Relaxed structures: WSi2

One point defect at a time was put into strained WSi2: Si vacancy; W vacancy; C interstitial. The perfect cell has 27 atoms. Its lattice was held, and the atoms relaxed.

A neutral Si vacancy in WSi2 (Immm), under -0.5% of biaxial strain in the (100) plane, 27-atom cell, relaxed in PBEsol (VASP):
{"group": "Imm2", "cell": {"a": 9.557, "b": 9.641, "c": 7.775}, "sites": [["Si", "2b", 0, 0.5, 0.0181], ["Si", "4c", 0.1665, 0, 0.4998], ["Si", "4c", 0.1737, 0, 0.8313], ["Si", "4d", 0, 0.1663, 0.9996], ["Si", "4d", 0, 0.1732, 0.3315], ["Si", "8e", 0.1596, 0.3401, 0.4966], ["Si", "8e", 0.1664, 0.3334, 0.8351], ["W", "2b", 0, 0.5, 0.6784], ["W", "4c", 0.1653, 0, 0.1667], ["W", "4d", 0, 0.1652, 0.6667], ["W", "8e", 0.1714, 0.3284, 0.1633]]}

A neutral W vacancy in WSi2 (Immm), under -0.5% of biaxial strain in the (100) plane, 27-atom cell, relaxed in PBEsol (VASP):
{"group": "Immm", "cell": {"a": 7.775, "b": 9.557, "c": 9.641}, "sites": [["Si", "4e", 0.1643, 0.5, 0.5], ["Si", "8m", 0.1672, 0.5, 0.1678], ["Si", "8n", 0.1673, 0.1679, 0.5], ["Si", "16o", 0.1613, 0.1643, 0.1646], ["W", "4g", 0, 0.334, 0], ["W", "4i", 0, 0, 0.3346], ["W", "8l", 0, 0.3346, 0.3345]]}

A neutral C interstitial in WSi2 (Immm), under -0.5% of biaxial strain in the (100) plane, 27-atom cell, relaxed in PBEsol (VASP):
{"group": "Imm2", "cell": {"a": 9.557, "b": 9.641, "c": 7.775}, "sites": [["C", "2b", 0, 0.5, 0.3231], ["Si", "2a", 0, 0, 0.0039], ["Si", "2a", 0, 0, 0.3363], ["Si", "4c", 0.1627, 0.5, 0.5076], ["Si", "4c", 0.166, 0.5, 0.8334], ["Si", "4d", 0, 0.3103, 0.3454], ["Si", "4d", 0, 0.3292, 0.9996], ["Si", "8e", 0.1686, 0.1645, 0.8357], ["Si", "8e", 0.1695, 0.1666, 0.5054], ["W", "2a", 0, 0, 0.6698], ["W", "4c", 0.1707, 0.5, 0.1587], ["W", "4d", 0, 0.3303, 0.6731], ["W", "8e", 0.1656, 0.1674, 0.1703]]}
